Relaxed structures: InGaNAs

In InGaNAs, every In atom was replaced by Al or Sb. Each began in the structure of InGaNAs, and the atoms and the lattice relaxed within its symmetry.

InGaNAs (Pmm2), relaxed in PBE (VASP):
{"group": "Pmm2", "cell": {"a": 3.6, "b": 3.897, "c": 5.543}, "sites": [["As", "1a", 0, 0, 0.9673], ["Ga", "1b", 0, 0.5, 0.7024], ["In", "1c", 0.5, 0, 0.3127], ["N", "1d", 0.5, 0.5, 0.5177]]}

InGaNAs (Pmm2), relaxed in PBE+D3(BJ) (GPAW):
{"group": "Pmm2", "cell": {"a": 3.597, "b": 3.855, "c": 5.475}, "sites": [["As", "1a", 0, 0, 0.9702], ["Ga", "1b", 0, 0.5, 0.7028], ["In", "1c", 0.5, 0, 0.3122], ["N", "1d", 0.5, 0.5, 0.5148]]}

AlGaNAs (Pmm2), relaxed in PBE (VASP):
{"group": "Pmm2", "cell": {"a": 3.507, "b": 3.682, "c": 5.137}, "sites": [["Al", "1b", 0, 0.5, 0.6873], ["As", "1a", 0, 0, 0.9907], ["Ga", "1c", 0.5, 0, 0.3096], ["N", "1d", 0.5, 0.5, 0.5124]]}

AlGaNAs (Pmm2), relaxed in PBE+D3(BJ) (CP2K):
{"group": "Pmm2", "cell": {"a": 3.454, "b": 3.665, "c": 5.113}, "sites": [["Al", "1b", 0, 0.5, 0.6877], ["As", "1a", 0, 0, 0.9884], ["Ga", "1c", 0.5, 0, 0.3128], ["N", "1d", 0.5, 0.5, 0.5111]]}

SbGaNAs (Pmm2), unstable to distortion according to a learned potential, relaxed in PBE+D3(BJ) (GPAW):
{"group": "Pmm2", "cell": {"a": 3.542, "b": 4.368, "c": 4.977}, "sites": [["As", "1a", 0, 0, 0.9584], ["Ga", "1b", 0, 0.5, 0.6962], ["N", "1d", 0.5, 0.5, 0.4879], ["Sb", "1c", 0.5, 0, 0.3576]]}
